Relaxed structures: PtMn

In PtMn, one Mn atom in 16 was replaced by Mg, Ni or Ag. All runs used one cell of 32 atoms, in which the atoms and the lattice relaxed.

PtMn (P4/mmm), spin-polarized, relaxed in r2SCAN:
{"group": "P4/mmm", "cell": {"a": 2.847, "c": 3.646}, "sites": [["Mn", "1a", 0, 0, 0], ["Pt", "1d", 0.5, 0.5, 0.5]]}

PtMn (P4/mmm), spin-polarized, relaxed in HSE06:
{"group": "P4/mmm", "cell": {"a": 2.89, "c": 3.646}, "sites": [["Mn", "1a", 0, 0, 0], ["Pt", "1d", 0.5, 0.5, 0.5]]}

Mg substituting for Mn in PtMn (P4/mmm), 1 in 16, spin-polarized, relaxed in r2SCAN:
{"group": "I4/mmm", "cell": {"a": 8.081, "c": 14.539}, "sites": [["Mg", "2a", 0, 0, 0], ["Mn", "2b", 0, 0, 0.5], ["Mn", "4c", 0, 0.5, 0], ["Mn", "4d", 0, 0.5, 0.25], ["Mn", "4e", 0, 0, 0.2489], ["Mn", "8f", 0.25, 0.25, 0.25], ["Mn", "8h", 0.2469, 0.2469, 0.5], ["Pt", "16n", 0, 0.2497, 0.3744], ["Pt", "16n", 0, 0.2505, 0.1249]]}

Mg substituting for Mn in PtMn (P4/mmm), 1 in 16, spin-polarized, relaxed in PBEsol:
{"group": "I4/mmm", "cell": {"a": 7.802, "c": 14.73}, "sites": [["Mg", "2a", 0, 0, 0], ["Mn", "2b", 0, 0, 0.5], ["Mn", "4c", 0, 0.5, 0], ["Mn", "4d", 0, 0.5, 0.25], ["Mn", "4e", 0, 0, 0.2488], ["Mn", "8f", 0.25, 0.25, 0.25], ["Mn", "8h", 0.244, 0.244, 0.5], ["Pt", "16n", 0, 0.2495, 0.3742], ["Pt", "16n", 0, 0.2512, 0.1256]]}

Mg substituting for Mn in PtMn (P4/mmm), 1 in 16, spin-polarized, relaxed in HSE06:
{"group": "I4/mmm", "cell": {"a": 8.192, "c": 14.547}, "sites": [["Mg", "2a", 0, 0, 0], ["Mn", "2b", 0, 0, 0.5], ["Mn", "4c", 0, 0.5, 0], ["Mn", "4d", 0, 0.5, 0.25], ["Mn", "4e", 0, 0, 0.2493], ["Mn", "8f", 0.25, 0.25, 0.25], ["Mn", "8h", 0.2478, 0.2478, 0.5], ["Pt", "16n", 0, 0.2498, 0.3746], ["Pt", "16n", 0, 0.2499, 0.1246]]}

Ni substituting for Mn in PtMn (P4/mmm), 1 in 16, spin-polarized, relaxed in r2SCAN:
{"group": "I4/mmm", "cell": {"a": 8.014, "c": 14.605}, "sites": [["Mn", "2b", 0, 0, 0.5], ["Mn", "4c", 0, 0.5, 0], ["Mn", "4d", 0, 0.5, 0.25], ["Mn", "4e", 0, 0, 0.2507], ["Mn", "8f", 0.25, 0.25, 0.25], ["Mn", "8h", 0.2474, 0.2474, 0], ["Ni", "2a", 0, 0, 0], ["Pt", "16n", 0, 0.2477, 0.1242], ["Pt", "16n", 0, 0.2506, 0.3752]]}

Ni substituting for Mn in PtMn (P4/mmm), 1 in 16, spin-polarized, relaxed in PBEsol:
{"group": "I4/mmm", "cell": {"a": 7.744, "c": 14.743}, "sites": [["Mn", "2b", 0, 0, 0.5], ["Mn", "4c", 0, 0.5, 0], ["Mn", "4d", 0, 0.5, 0.25], ["Mn", "4e", 0, 0, 0.2501], ["Mn", "8f", 0.25, 0.25, 0.25], ["Mn", "8h", 0.2496, 0.2496, 0], ["Ni", "2a", 0, 0, 0], ["Pt", "16n", 0, 0.2486, 0.1245], ["Pt", "16n", 0, 0.2504, 0.3749]]}

Ni substituting for Mn in PtMn (P4/mmm), 1 in 16, spin-polarized, relaxed in HSE06:
{"group": "I4/mmm", "cell": {"a": 8.15, "c": 14.566}, "sites": [["Mn", "2b", 0, 0, 0.5], ["Mn", "4c", 0, 0.5, 0], ["Mn", "4d", 0, 0.5, 0.25], ["Mn", "4e", 0, 0, 0.2504], ["Mn", "8f", 0.25, 0.25, 0.25], ["Mn", "8h", 0.2485, 0.2485, 0], ["Ni", "2a", 0, 0, 0], ["Pt", "16n", 0, 0.2477, 0.1238], ["Pt", "16n", 0, 0.2505, 0.3751]]}

Ag substituting for Mn in PtMn (P4/mmm), 1 in 16, spin-polarized, relaxed in r2SCAN:
{"group": "I4/mmm", "cell": {"a": 8.056, "c": 14.673}, "sites": [["Ag", "2a", 0, 0, 0], ["Mn", "2b", 0, 0, 0.5], ["Mn", "4c", 0, 0.5, 0], ["Mn", "4d", 0, 0.5, 0.25], ["Mn", "4e", 0, 0, 0.2504], ["Mn", "8f", 0.25, 0.25, 0.25], ["Mn", "8h", 0.2498, 0.2498, 0], ["Pt", "16n", 0, 0.2495, 0.3753], ["Pt", "16n", 0, 0.2523, 0.1279]]}

Ag substituting for Mn in PtMn (P4/mmm), 1 in 16, spin-polarized, relaxed in PBEsol:
{"group": "I4/mmm", "cell": {"a": 7.784, "c": 14.826}, "sites": [["Ag", "2a", 0, 0, 0], ["Mn", "2b", 0, 0, 0.5], ["Mn", "4c", 0, 0.5, 0], ["Mn", "4d", 0, 0.5, 0.25], ["Mn", "4e", 0, 0, 0.25], ["Mn", "8f", 0.25, 0.25, 0.25], ["Mn", "8h", 0.2467, 0.2467, 0.5], ["Pt", "16n", 0, 0.2494, 0.3749], ["Pt", "16n", 0, 0.2524, 0.1279]]}

Ag substituting for Mn in PtMn (P4/mmm), 1 in 16, spin-polarized, relaxed in HSE06:
{"group": "I4/mmm", "cell": {"a": 8.173, "c": 14.67}, "sites": [["Ag", "2a", 0, 0, 0], ["Mn", "2b", 0, 0, 0.5], ["Mn", "4c", 0, 0.5, 0], ["Mn", "4d", 0, 0.5, 0.25], ["Mn", "4e", 0, 0, 0.2506], ["Mn", "8f", 0.25, 0.25, 0.25], ["Mn", "8h", 0.2482, 0.2482, 0], ["Pt", "16n", 0, 0.2497, 0.3755], ["Pt", "16n", 0, 0.252, 0.1277]]}
